Relaxed structures: MgScNi4

One point defect at a time was put into MgScNi4: Mg vacancy; Mg-on-Ni antisite; Sc-on-Ni antisite. The perfect cell has 24 atoms. Its lattice was held, and the atoms relaxed.

MgScNi4 (F-43m), relaxed in PBEsol:
{"group": "F-43m", "cell": {"a": 6.76}, "sites": [["Mg", "4c", 0.25, 0.25, 0.25], ["Ni", "16e", 0.1244, 0.1244, 0.6244], ["Sc", "4a", 0, 0, 0]]}

A neutral Mg vacancy in MgScNi4 (F-43m), 24-atom cell, relaxed in r2SCAN:
{"group": "P-43m", "cell": {"a": 6.786}, "sites": [["Mg", "3c", 0, 0.5, 0.5], ["Ni", "4e", 0.3756, 0.3756, 0.3756], ["Ni", "12i", 0.1293, 0.1293, 0.3806], ["Sc", "4e", 0.229, 0.229, 0.771]]}

A neutral Mg vacancy in MgScNi4 (F-43m), 24-atom cell, relaxed in PBEsol:
{"group": "P-43m", "cell": {"a": 6.76}, "sites": [["Mg", "3c", 0, 0.5, 0.5], ["Ni", "4e", 0.3755, 0.3755, 0.3755], ["Ni", "12i", 0.1287, 0.1287, 0.38], ["Sc", "4e", 0.2295, 0.2295, 0.7705]]}

A neutral Mg-on-Ni antisite in MgScNi4 (F-43m), 24-atom cell, relaxed in r2SCAN:
{"group": "R3m", "cell": {"a": 9.597, "c": 11.754}, "sites": [["Mg", "3a", 0, 0, 0.3754], ["Mg", "3a", 0, 0, 0.7541], ["Mg", "9b", 0.0075, 0.5038, 0.75], ["Ni", "9b", 0.084, 0.1679, 0.5453], ["Ni", "9b", 0.167, 0.3339, 0.7091], ["Ni", "9b", 0.17, 0.085, 0.2054], ["Ni", "18c", 0.0008, 0.2505, 0.8746], ["Sc", "3a", 0, 0, 0.9982], ["Sc", "9b", 0.1724, 0.3447, 0.3318]]}

A neutral Mg-on-Ni antisite in MgScNi4 (F-43m), 24-atom cell, relaxed in PBEsol:
{"group": "R3m", "cell": {"a": 9.56, "c": 11.708}, "sites": [["Mg", "3a", 0, 0, 0.3755], ["Mg", "3a", 0, 0, 0.754], ["Mg", "9b", 0.0077, 0.5038, 0.7499], ["Ni", "9b", 0.0839, 0.1677, 0.5457], ["Ni", "9b", 0.167, 0.334, 0.7089], ["Ni", "9b", 0.1696, 0.0848, 0.2053], ["Ni", "18c", 0.0007, 0.2505, 0.8746], ["Sc", "3a", 0, 0, 0.9981], ["Sc", "9b", 0.1723, 0.3446, 0.3317]]}

A neutral Sc-on-Ni antisite in MgScNi4 (F-43m), 24-atom cell, relaxed in r2SCAN:
{"group": "R3m", "cell": {"a": 9.597, "c": 11.754}, "sites": [["Mg", "3a", 0, 0, 0.7549], ["Mg", "9b", 0.0118, 0.5059, 0.7504], ["Ni", "9b", 0.0852, 0.1704, 0.5434], ["Ni", "9b", 0.1669, 0.3337, 0.7091], ["Ni", "9b", 0.1725, 0.0862, 0.2075], ["Ni", "18c", 0.0009, 0.2502, 0.8747], ["Sc", "3a", 0, 0, 0.3749], ["Sc", "3a", 0, 0, 0.9976], ["Sc", "9b", 0.175, 0.35, 0.3311]]}

A neutral Sc-on-Ni antisite in MgScNi4 (F-43m), 24-atom cell, relaxed in PBEsol:
{"group": "R3m", "cell": {"a": 9.56, "c": 11.708}, "sites": [["Mg", "3a", 0, 0, 0.7547], ["Mg", "9b", 0.0115, 0.5057, 0.7503], ["Ni", "9b", 0.085, 0.17, 0.5436], ["Ni", "9b", 0.1669, 0.3338, 0.7089], ["Ni", "9b", 0.1718, 0.0859, 0.2075], ["Ni", "18c", 0.0008, 0.2501, 0.8747], ["Sc", "3a", 0, 0, 0.375], ["Sc", "3a", 0, 0, 0.9976], ["Sc", "9b", 0.1748, 0.3496, 0.3311]]}
